Relaxed structures: RuPtGeSi

Biaxial strain was applied to RuPtGeSi in the (010) plane. Positive strain is tensile. Indices refer to the conventional cell of the ordered crystal (P21). The atoms and the rest of the lattice relaxed, so that the only stress is the imposed one.

RuPtGeSi (P21), -0.75% biaxial strain in the (010) plane, relaxed in PBE (VASP):
{"group": "P2_1", "cell": {"a": 4.829, "b": 4.876, "c": 4.855, "beta": 90.94}, "sites": [["Ge", "2a", 0.1073, 0.1626, 0.3465], ["Pt", "2a", 0.0853, 0.6613, 0.1518], ["Ru", "2a", 0.3968, 0.8401, 0.6653], ["Si", "2a", 0.4264, 0.3361, 0.8406]]}

RuPtGeSi (P21), -2.25% biaxial strain in the (010) plane, relaxed in PBE (VASP):
{"group": "P2_1", "cell": {"a": 4.756, "b": 4.984, "c": 4.782, "beta": 90.94}, "sites": [["Ge", "2a", 0.1074, 0.1627, 0.3466], ["Pt", "2a", 0.0862, 0.6592, 0.1505], ["Ru", "2a", 0.3969, 0.8425, 0.6611], ["Si", "2a", 0.423, 0.3355, 0.8402]]}

RuPtGeSi (P21), -2.25% biaxial strain in the (010) plane, other dimensions held, relaxed in PBE (VASP):
{"group": "P2_1", "cell": {"a": 4.756, "b": 4.831, "c": 4.782, "beta": 90.94}, "sites": [["Ge", "2a", 0.1072, 0.1612, 0.3473], ["Pt", "2a", 0.0874, 0.6595, 0.1513], ["Ru", "2a", 0.3974, 0.8407, 0.6642], ["Si", "2a", 0.4231, 0.3385, 0.8403]]}
